Crystal record: HfSn2S2Te3Se (Cm)

HfSn2S2Te3Se was modelled from HfSn2S2Se4 (Cm; itself made from SnSe2 by substitution) by replacing 75% of the Se by Te in an ordered pattern.

VASP relaxed the cell in rev-vdW-DF2, with PBE PAW potentials (S, Se, Sn_d, Te, Hf_pv), a 450 eV cutoff, Gaussian smearing of 0.1 eV. That geometry also served for r2SCAN+D3(BJ) (VASP).

Computing times, on virtual CPUs of a shared Intel Xeon server
Method | k-points | One run
rev-vdW-DF2 (VASP) | 9×9×4 | 1.9 min on 8 CPUs
r2SCAN+D3(BJ) (VASP) | 9×9×4 | 2.8 min on 8 CPUs
HSE06+D3(BJ) (VASP) | 5×5×2 | 15 min on 16 CPUs
One run is the wall time to compute the 9-atom cell from scratch, at fixed geometry with those k-points, plus any analysis of its bands, orbitals and charges, which differs between methods.

The formation energy's elemental references include the S8 molecule. The density of states is a broadened average over interpolated bands, and can be 20% or more from the value at the Fermi level itself.

The crystal is monoclinic (Cm). Its primitive cell in fractional coordinates:
a, b, c = 3.791, 7.268, 9.995 Å; α, β, γ = 103.58°, 90°, 105.12°
S 0.5219 0.0437 0.7942
S 0.8079 0.6157 0.8286
Te 0.2279 0.4557 0.1262
Te 0.4301 0.8603 0.2006
Te 0.1288 0.2575 0.5537
Se 0.87 0.74 0.4937
Sn 0.9899 0.9797 0.9682
Sn 0.6786 0.3573 0.3584
Hf 0.345 0.6901 0.6765

Its rev-vdW-DF2 energy of mixing from HfSn2S2Se4 and HfSn2S2Te4 in the Cm structure is −22 meV/atom.

Method | Formation energy (eV/atom) | Volume per atom (Å³) | Density of states within 0.4 eV of E_F (states/eV per atom)
rev-vdW-DF2 | −0.596 | 28.65 | 0.36
r2SCAN+D3(BJ) | n/a | n/a | 0.31

It has no band gap in rev-vdW-DF2.